Trigonal Ga6AlN3Sb4 from first principles

This crystal was built from Ga6AlN3P4 (R3m; itself made from GaP by substitution) by replacing P by Sb.

Method
VASP relaxed the cell in r2SCAN, with PBE PAW potentials (N, Al, Ga_d, Sb), a 520 eV cutoff, Gaussian smearing of 0.1 eV. A copy was also relaxed with PBEsol (VASP).

Computing times, on virtual CPUs of a shared Intel Xeon server
Method | k-points | One run
r2SCAN (VASP) | 9×9×9 | 5.8 min on 16 CPUs
PBEsol (VASP) | 9×9×9 | 3.4 min on 12 CPUs
SCAN+rVV10 (VASP) | 9×9×9 | 15 min on 8 CPUs
HSE06 (VASP) | 5×5×5 | 3.5 h on 16 CPUs
One run is the wall time to compute the 14-atom cell from scratch, at fixed geometry with those k-points, plus any analysis of its bands, orbitals and charges, which differs between methods.

A machine-learned potential finds that this structure, once disturbed, distorts and gains at least 256 meV per atom. The density of states is a broadened average over interpolated bands, and can be 20% or more from the value at the Fermi level itself.

Structure
The crystal is trigonal (R3m). Its primitive cell in POSCAR format:
Ga6AlN3Sb4
1.0
3.8608 0 0
-1.9304 -3.3436 0
0 2.229 -22.6306
N Al Sb Ga
3 1 4 6
Direct
0.1834 0.3669 0.5503
0.6096 0.2193 0.8289
0.3122 0.6244 0.9367
0.5824 0.1649 0.7473
0.0251 0.0502 0.0753
0.7478 0.4956 0.2434
0.4702 0.9403 0.4105
0.8964 0.7928 0.6893
0.9853 0.9705 0.9558
0.7093 0.4187 0.128
0.4319 0.8638 0.2957
0.1552 0.3104 0.4656
0.8572 0.7144 0.5716
0.2839 0.5678 0.8517

Properties
Method | Formation energy (eV/atom) | Volume per atom (Å³) | Density of states within 0.4 eV of E_F (states/eV per atom)
r2SCAN | 0.104 | 20.87 | 0.18
PBEsol | 0.143 | 20.52 | 0.27

It has no band gap in r2SCAN. The machine-learned potential PET-OMat-S has no result, as its cell changes shape by over a third as it relaxes.

Stability
In r2SCAN it is unstable against its elements.